Ag2Cu4Ni3Sn3 (P3m1)

The starting structure is that of Cu3Sn (Fm-3m), with 1/3 of the Cu replaced by Ni and 2/9 of the Cu replaced by Ag in one ordered arrangement.

How was it computed?
VASP relaxed the cell in PBEsol, with PBE PAW potentials (Ni, Cu, Ag, Sn_d), a 500 eV cutoff, Gaussian smearing of 0.1 eV. A copy was also relaxed with the machine-learned potential PET-OMat-S.

Computing times, on virtual CPUs of a shared Intel Xeon server
Method | k-points | One run
PBEsol (VASP) | 9×9×3 | 2.1 min on 4 CPUs
r2SCAN (VASP) | 9×9×3 | 6.2 min on 4 CPUs
MS-B86bl (VASP) | 9×9×3 | 6.2 min on 4 CPUs
PET-OMat-S | n/a | under 1 s on 1 CPU
One run is the wall time to compute the 12-atom cell from scratch, at fixed geometry with those k-points, plus any analysis of its bands, orbitals and charges, which differs between methods.

A machine-learned potential finds that this structure, once disturbed, distorts and gains at least 14 meV per atom. The properties listed below are for a state with no moment on Ni. The density of states is a broadened average over interpolated bands, and can be 20% or more from the value at the Fermi level itself.

Where are the atoms?
data_Ag2Cu4Ni3Sn3
_symmetry_space_group_name_H-M 'P3m1'
_symmetry_Int_Tables_number 156
_cell_length_a 4.31
_cell_length_b 4.31
_cell_length_c 10.658
_cell_angle_alpha 90
_cell_angle_beta 90
_cell_angle_gamma 120
loop_
_atom_site_label
_atom_site_fract_x
_atom_site_fract_y
_atom_site_fract_z
Ni1 0.6667 0.3333 0.4004
Ni2 0.3333 0.6667 0.5928
Ni3 0.3333 0.6667 0.089
Cu1 0.3333 0.6667 0.8268
Cu2 0 0 0.7591
Cu3 0.6667 0.3333 0.1666
Cu4 0 0 0.2531
Ag1 0.6667 0.3333 0.9092
Ag2 0 0 0.501
Sn1 0 0 0.0155
Sn2 0.6667 0.3333 0.6496
Sn3 0.3333 0.6667 0.3369

What does the calculation predict?
Formation energy (eV/atom): PBEsol gives −0.030, PET-OMat-S gives −0.001
Volume per atom (Å³): PBEsol gives 14.29, PET-OMat-S gives 14.92
Bulk modulus (GPa): PET-OMat-S gives 116
Density of states within 0.4 eV of E_F (states/eV per atom): PBEsol gives 0.40

It has no band gap in PBEsol.

What is known of its stability?
At 0 K, PET-OMat-S finds it unstable, with imaginary vibration in a supercell of 48 atoms (down to 28i cm⁻¹).